Relaxed structures: CuO

Hydrostatic pressure was applied to CuO. The atoms and the lattice relaxed at each pressure.

CuO (P63/mmc), at 1.5 GPa, relaxed in PBE+D3(BJ) (VASP):
{"group": "P6_3/mmc", "cell": {"a": 3.202, "c": 16.426}, "sites": [["Cu", "2d", "1/3", "2/3", 0.75], ["Cu", "4f", "1/3", "2/3", 0.0921], ["O", "2c", "1/3", "2/3", 0.25], ["O", "4e", 0, 0, 0.0883]]}

CuO (P63/mmc), at 3 GPa, relaxed in PBE+D3(BJ) (VASP):
{"group": "P6_3/mmc", "cell": {"a": 3.199, "c": 15.996}, "sites": [["Cu", "2d", "1/3", "2/3", 0.75], ["Cu", "4f", "1/3", "2/3", 0.0919], ["O", "2c", "1/3", "2/3", 0.25], ["O", "4e", 0, 0, 0.0882]]}

CuO (P63/mmc), at 4.5 GPa, relaxed in PBE+D3(BJ) (VASP):
{"group": "P6_3/mmc", "cell": {"a": 3.195, "c": 15.652}, "sites": [["Cu", "2d", "1/3", "2/3", 0.75], ["Cu", "4f", "1/3", "2/3", 0.0916], ["O", "2c", "1/3", "2/3", 0.25], ["O", "4e", 0, 0, 0.0883]]}
